Orthorhombic DyMn3P3 from first principles

The starting structure is that of LaZn3As3 (Pnma), with La replaced by Dy, Zn replaced by Mn, and As replaced by P.

Method
VASP relaxed the atoms and the lattice in PBE, with PBE PAW potentials (P, Mn_pv, Dy_3), a 520 eV cutoff, Gaussian smearing of 0.1 eV and 3×7×3 k-points along the computed cell's own vectors. The spins are collinear and spin–orbit coupling is left out, so no moment has an orbital part. An atom's moment is the part within a sphere round it, so the atoms' moments needn't add up to the cell's. In a test, such moments on V to Ni lay typically 0.2 to 0.4 μB from measured ordered moments. In a test, a search of spin orders like the one below ended with antiparallel spins for three in four known antiferromagnets, and with parallel ones for seven in eight ferromagnets.

Computing times, on virtual CPUs of a shared server
Method | k-points | Work | Runs | Total CPU time
PBE (VASP) | 3×7×3 | 1 cell of 28 atoms, relaxed | 5 | 30 h
A total includes any relaxation, mostly from another method's geometry, and further runs for band edges, spin states, other properties or references, whose cells and meshes can differ.

A machine-learned potential finds that the relaxed structure, once disturbed, distorts and gains about 9 meV per atom or more. The atoms moved far, or the cell changed much in shape, as it relaxed. So its bonds may not be those of the starting structure. The 4f electrons of Dy are frozen in the core, as in Dy³⁺, so no computed moment includes theirs. By Hund's rules the free ion has 10 μB, from spin and orbit together, and a crystal's field can lower that. The PBE formation energy is against the pure elements, each relaxed by the same method, and has no fitted corrections. In a test on known compounds, such values lay typically 0.05 eV per atom from measured enthalpies, and over 0.18 in one case of ten. It doesn't show whether the crystal is stable against other compounds.

Results
Property | Method and value
Net spin moment of the 28-atom cell, without the 4f electrons of Dy | PBE gives 21.57 μB
Formation energy | PBE gives −0.690 eV/atom
Volume | PBE gives 15.97 Å³ per atom

In PBE the state given has parallel spins, and no gap or one of under 0.1 eV. Its spins started with sizes of 4 μB on Mn. The crystal was first relaxed from a start with parallel spins, and two other patterns of signs were then tried at that geometry. The first state is the one given. The nearest other had antiparallel spins that cancel, and lay 32 meV per atom of Mn above it. An order that wasn't tried may lie lower. The relaxation kept the symmetry of the atoms and their starting spins. Any distortions of under 0.02 Å were then averaged out.

Structure
The crystal is orthorhombic (Pnma). Its 28-atom cell in JSON:
{"lattice_angstrom": [[11.071, 0.0, 0.0], [0.0, 3.7036, 0.0], [0.0, 0.0, 10.9063]], "species": ["P", "P", "P", "P", "P", "P", "P", "P", "P", "P", "P", "P", "Mn", "Mn", "Mn", "Mn", "Mn", "Mn", "Mn", "Mn", "Mn", "Mn", "Mn", "Mn", "Dy", "Dy", "Dy", "Dy"], "fractional": [[0.3649, 0.75, 0.4601], [0.1351, 0.25, 0.9601], [0.8649, 0.75, 0.0399], [0.6351, 0.25, 0.5399], [0.1417, 0.75, 0.2466], [0.3583, 0.25, 0.7466], [0.6417, 0.75, 0.2534], [0.8583, 0.25, 0.7534], [0.089, 0.75, 0.6279], [0.411, 0.25, 0.1279], [0.589, 0.75, 0.8721], [0.911, 0.25, 0.3721], [0.363, 0.75, 0.2469], [0.137, 0.25, 0.7469], [0.863, 0.75, 0.2531], [0.637, 0.25, 0.7531], [0.2886, 0.75, 0.6511], [0.2114, 0.25, 0.1511], [0.7886, 0.75, 0.8489], [0.7114, 0.25, 0.3489], [0.0653, 0.75, 0.058], [0.4347, 0.25, 0.558], [0.5653, 0.75, 0.442], [0.9347, 0.25, 0.942], [0.3393, 0.75, 0.9399], [0.1607, 0.25, 0.4399], [0.8393, 0.75, 0.5601], [0.6607, 0.25, 0.0601]]}

Spin moments in μB, without the 4f electrons of Dy, in the same order of atoms:
PBE: −0.09 −0.09 −0.09 −0.09 −0.08 −0.08 −0.08 −0.08 −0.07 −0.07 −0.07 −0.07 2.76 2.76 2.76 2.76 1.04 1.04 1.04 1.04 1.66 1.66 1.66 1.66 0.00 0.00 0.00 0.00